Orthorhombic Nb2PdPtGe2 from first principles

This crystal was derived from NbPtGe (Pnma) by replacing 50% of the Pt by Pd in an ordered pattern.

The geometry is from r2SCAN (our DFT code, 500 eV cutoff) under symmetry constraints. Values from the hybrid HSE06 (our DFT code), PBEsol (our DFT code) and the machine-learned potential PET-OMat-S follow a separate relaxation.

Computing times, on virtual CPUs of a shared AMD EPYC server
Method | k-points | One run
r2SCAN (our DFT code) | 5×8×4 | 2.4 min on 1 CPU
PBEsol (our DFT code) | 5×8×4 | 98 s on 1 CPU
MS-B86bl (VASP) | 5×8×4 | not given
r2SCAN+SOC (our DFT code) | 5×8×4 | 3.2 min on 2 CPUs
HSE06 (our DFT code) | 5×8×4 | 2 min on 8 CPUs
HSEsol (our DFT code) | 5×8×4 | 1.8 min on 8 CPUs
PET-OMat-S | n/a | under 1 s on 1 CPU
One run is the wall time to compute the 12-atom cell from scratch, at fixed geometry with those k-points, plus any analysis of its bands, orbitals and charges, which differs between methods.

HSE06 tends to make a metal's bands too wide and its moments too large, so a GGA is often nearer to measurement. The density of states is a broadened average over interpolated bands, and can be 20% or more from the value at the Fermi level itself.

The crystal is orthorhombic (Pmc21). Its primitive cell in POSCAR format:
Nb2PdPtGe2
1.0
6.5353 0 0
0 3.8565 0
0 0 7.586
Ge Nb Pd Pt
4 4 2 2
Direct
0.7684 0.25 0.3672
0.2328 0.75 0.6275
0.7328 0.75 0.8725
0.2684 0.25 0.1328
0.5289 0.25 0.6632
0.473 0.75 0.3378
0.973 0.75 0.1622
0.0289 0.25 0.8368
0.6498 0.25 0.062
0.1498 0.25 0.438
0.3472 0.75 0.9354
0.8472 0.75 0.5646

At 0 K, PBEsol finds no imaginary vibration at the zone centre. Its r2SCAN energy of mixing from NbPtGe and NbPdGe in the Pnma structure is −5 meV/atom.

Property | r2SCAN | HSE06 | PBEsol | PET-OMat-S
Formation energy (eV/atom) | −0.560 | −0.671 | −0.587 | −0.532
Volume per atom (Å³) | 15.93 | 15.78 | 15.64 | 16.22
Bulk modulus (GPa) | 198 | n/a | 207 | 187
Density of states within 0.4 eV of E_F (states/eV per atom) | 0.55 | 0.43 | 0.62 | n/a
Shear modulus (GPa) | 66 | n/a | 69 | 67
Debye temperature from elasticity (K) | 325 | n/a | 333 | 329

It has no band gap in r2SCAN, and the states at the Fermi level are mainly Nb d. It has none in HSE06 or HSEsol either.